Relaxed structures: Mo2CoNiSi2

Films of Mo2CoNiSi2 with (11-20) faces were cut to different thicknesses. Each has the bulk's composition, and bare surfaces. Indices refer to the conventional cell of the ordered crystal (R3m). On the cubic axes of the simpler crystal in which Co and Ni aren't told apart, (11-20) is of the type {110}. The in-plane lattice was held at the bulk's, and all atoms relaxed.

Mo2CoNiSi2 (R3m), relaxed in PBEsol:
{"group": "R3m", "cell": {"a": 3.858, "c": 19.458}, "sites": [["Co", "3a", 0, 0, 0.4948], ["Mo", "3a", 0, 0, 0.1275], ["Mo", "3a", 0, 0, 0.6203], ["Ni", "3a", 0, 0, 0.0061], ["Si", "3a", 0, 0, 0.3734], ["Si", "3a", 0, 0, 0.878]]}

Mo2CoNiSi2 (R3m), relaxed in r2SCAN+rVV10:
{"group": "R3m", "cell": {"a": 3.864, "c": 19.493}, "sites": [["Co", "3a", 0, 0, 0.4946], ["Mo", "3a", 0, 0, 0.1273], ["Mo", "3a", 0, 0, 0.6204], ["Ni", "3a", 0, 0, 0.0062], ["Si", "3a", 0, 0, 0.3732], ["Si", "3a", 0, 0, 0.8782]]}

The (11-20) surface of Mo2CoNiSi2 (R3m), 3.9 Å film, relaxed in r2SCAN:
12
Lattice="6.8848 0.0015 0 -2.1789 6.3426 0 0 0 14.9291" pbc="T T F"
Si 1.253 3.931 6.432
Si 5.802 0.741 6.489
Ni 5.763 3.182 6.474
Co 3.421 0.018 6.578
Mo 3.434 2.403 6.612
Mo -1.024 5.587 6.653
Mo 0.066 2.415 8.276
Mo 2.345 5.574 8.317
Co 2.332 3.189 8.351
Si 4.712 3.913 8.44
Ni 6.852 0.01 8.455
Si 2.342 0.76 8.497

The (11-20) surface of Mo2CoNiSi2 (R3m), 3.9 Å film, relaxed in PBEsol:
12
Lattice="6.8596 0.0018 0 -2.1707 6.3186 0 0 0 14.9291" pbc="T T F"
Si 1.252 3.918 6.429
Si 5.779 0.734 6.488
Ni 5.734 3.173 6.459
Co 3.409 0.02 6.568
Mo 3.425 2.391 6.619
Mo -1.017 5.567 6.674
Mo 0.069 2.408 8.255
Mo 2.339 5.55 8.31
Co 2.324 3.179 8.361
Si 4.694 3.893 8.441
Ni 6.819 0.014 8.47
Si 2.337 0.759 8.5

The (11-20) surface of Mo2CoNiSi2 (R3m), 3.9 Å film, relaxed in r2SCAN+rVV10:
12
Lattice="6.8676 0 0 -2.1749 6.3308 0 0 0 14.9291" pbc="T T F"
Si 1.249 3.923 6.428
Si 5.787 0.738 6.484
Ni 5.748 3.175 6.475
Co 3.413 0.017 6.578
Mo 3.425 2.397 6.61
Mo -1.023 5.576 6.652
Mo 0.064 2.411 8.277
Mo 2.338 5.563 8.319
Co 2.326 3.183 8.351
Si 4.699 3.904 8.446
Ni 6.835 0.009 8.454
Si 2.336 0.758 8.501

The (11-20) surface of Mo2CoNiSi2 (R3m), 5.8 Å film, relaxed in r2SCAN:
18
Lattice="6.8848 0.0015 0 -2.1789 6.3426 0 0 0 16.8582" pbc="T T F"
Si 5.779 0.766 6.421
Si 1.243 3.935 6.395
Mo 3.439 2.406 6.533
Mo -1.041 5.584 6.511
Co 3.39 0.039 6.632
Ni 5.79 3.176 6.599
Si 2.275 0.771 8.429
Mo 0.147 2.358 8.429
Co 2.395 3.148 8.429
Si 4.671 3.961 8.429
Mo 2.39 5.549 8.429
Ni 4.691 6.329 8.429
Co 3.39 0.039 10.226
Mo 3.439 2.406 10.325
Ni 5.79 3.176 10.26
Mo -1.041 5.584 10.347
Si 5.779 0.766 10.438
Si 1.243 3.935 10.463

The (11-20) surface of Mo2CoNiSi2 (R3m), 5.8 Å film, relaxed in PBEsol:
18
Lattice="6.8596 0.0018 0 -2.1707 6.3186 0 0 0 16.8582" pbc="T T F"
Si 5.755 0.757 6.42
Si 1.241 3.92 6.399
Mo 3.433 2.397 6.543
Mo -1.032 5.556 6.532
Co 3.376 0.039 6.628
Ni 5.765 3.162 6.591
Si 2.267 0.775 8.429
Mo 0.141 2.358 8.429
Co 2.388 3.14 8.429
Si 4.653 3.947 8.429
Mo 2.378 5.533 8.429
Ni 4.671 6.31 8.429
Co 3.376 0.039 10.23
Mo 3.433 2.397 10.315
Ni 5.765 3.162 10.267
Mo -1.032 5.556 10.326
Si 5.755 0.757 10.438
Si 1.241 3.92 10.459

The (11-20) surface of Mo2CoNiSi2 (R3m), 5.8 Å film, relaxed in r2SCAN+rVV10:
18
Lattice="6.8676 0 0 -2.1749 6.3308 0 0 0 16.8582" pbc="T T F"
Si 5.765 0.761 6.416
Si 1.24 3.927 6.391
Mo 3.43 2.401 6.534
Mo -1.041 5.574 6.513
Co 3.381 0.037 6.632
Ni 5.775 3.168 6.598
Si 2.27 0.77 8.429
Mo 0.145 2.355 8.429
Co 2.388 3.142 8.429
Si 4.659 3.953 8.429
Mo 2.382 5.538 8.429
Ni 4.677 6.317 8.429
Co 3.381 0.037 10.227
Mo 3.43 2.401 10.324
Ni 5.775 3.168 10.26
Mo -1.041 5.574 10.346
Si 5.765 0.761 10.442
Si 1.24 3.927 10.467

The (11-20) surface of Mo2CoNiSi2 (R3m), 7.7 Å film, relaxed in r2SCAN:
24
Lattice="6.8848 0.0015 0 -2.1789 6.3426 0 0 0 18.7873" pbc="T T F"
Si 5.804 0.745 6.425
Si 1.251 3.925 6.373
Mo 3.416 2.404 6.539
Ni 5.785 3.16 6.548
Co 3.413 0.037 6.628
Mo -1.036 5.588 6.554
Si 2.276 0.769 8.424
Mo 0.109 2.39 8.376
Si 4.662 3.989 8.357
Mo 2.394 5.544 8.376
Ni 6.834 0.019 8.525
Co 2.392 3.153 8.457
Ni 5.744 3.19 10.262
Co 1.303 6.325 10.33
Si 5.751 0.818 10.43
Mo 3.483 2.372 10.411
Si 1.186 3.941 10.363
Mo -0.981 5.561 10.411
Mo 0.053 2.416 12.233
Co 2.323 3.209 12.159
Mo 2.326 5.575 12.249
Ni 4.696 6.332 12.24
Si 2.341 0.754 12.415
Si 4.714 3.916 12.363

The (11-20) surface of Mo2CoNiSi2 (R3m), 7.7 Å film, relaxed in PBEsol:
24
Lattice="6.8596 0.0018 0 -2.1707 6.3186 0 0 0 18.7873" pbc="T T F"
Si 5.782 0.738 6.43
Si 1.247 3.913 6.38
Ni 5.756 3.148 6.543
Co 3.403 0.038 6.626
Mo 3.409 2.394 6.554
Mo -1.023 5.561 6.578
Si 2.268 0.769 8.43
Mo 0.108 2.384 8.374
Si 4.641 3.971 8.365
Mo 2.384 5.525 8.38
Ni 6.809 0.019 8.53
Co 2.379 3.145 8.464
Ni 5.724 3.178 10.258
Co 1.294 6.304 10.324
Si 5.727 0.812 10.422
Mo 3.469 2.366 10.407
Si 1.183 3.929 10.357
Mo -0.978 5.543 10.414
Mo 0.062 2.401 12.209
Co 2.317 3.198 12.161
Mo 2.324 5.553 12.233
Ni 4.671 6.308 12.245
Si 2.332 0.753 12.407
Si 4.696 3.897 12.358

The (11-20) surface of Mo2CoNiSi2 (R3m), 7.7 Å film, relaxed in r2SCAN+rVV10:
24
Lattice="6.8676 0 0 -2.1749 6.3308 0 0 0 18.7873" pbc="T T F"
Si 5.789 0.741 6.421
Si 1.248 3.917 6.37
Mo 3.408 2.398 6.541
Ni 5.769 3.153 6.55
Co 3.405 0.036 6.63
Mo -1.034 5.577 6.556
Si 2.271 0.768 8.426
Mo 0.106 2.385 8.378
Si 4.649 3.98 8.361
Mo 2.387 5.533 8.379
Ni 6.818 0.017 8.525
Co 2.384 3.147 8.459
Ni 5.73 3.183 10.262
Co 1.297 6.313 10.328
Si 5.737 0.814 10.426
Mo 3.474 2.367 10.409
Si 1.183 3.933 10.361
Mo -0.981 5.551 10.41
Mo 0.053 2.411 12.231
Co 2.318 3.202 12.157
Mo 2.32 5.564 12.246
Ni 4.682 6.319 12.238
Si 2.335 0.752 12.417
Si 4.702 3.906 12.366
